In3Si2Bi2 (C2/m)

This crystal was derived from In3Ga2Bi2 (C2/m) by replacing Ga by Si.

How was it computed?
Structure relaxed by PBEsol in a DFT program.

Computing times, on virtual CPUs of a shared AMD EPYC server
Method | k-points | One run
PBEsol | 8×8×8 | 81 s on 1 CPU
One run is the wall time to compute the 7-atom cell from scratch, at fixed geometry with those k-points, plus any analysis of its bands, orbitals and charges, which differs between methods.

The density of states is a broadened average over interpolated bands, and can be 20% or more from the value at the Fermi level itself.

Where are the atoms?
data_In3Si2Bi2
_symmetry_space_group_name_H-M 'C2/m'
_symmetry_Int_Tables_number 12
_cell_length_a 18.172
_cell_length_b 4.024
_cell_length_c 5.01
_cell_angle_alpha 90
_cell_angle_beta 92.05
_cell_angle_gamma 90
loop_
_atom_site_label
_atom_site_fract_x
_atom_site_fract_y
_atom_site_fract_z
Si1 0.5508 0 0.3586
In1 0 0 0
In2 0.6882 0 0.103
Bi1 0.14 0 0.5957

What does the calculation predict?
Property | PBEsol
Formation energy (eV/atom) | 0.186
Volume per atom (Å³) | 26.15
Bulk modulus (GPa) | 40
Density of states at E_F (states/eV per atom) | 0.36
Shear modulus (GPa) | 10
Debye temperature from elasticity (K) | 132
Highest phonon at Γ (cm⁻¹) | 377

It has no band gap in PBEsol. r2SCAN in a DFT program has no result, as it relaxes the crystal to another structure. The hybrid HSE06 in a DFT program has no result, as it relaxes the parent to another structure.

What is known of its stability?
At 0 K, PBEsol finds no imaginary vibration at the zone centre. In PBEsol it is unstable against its elements.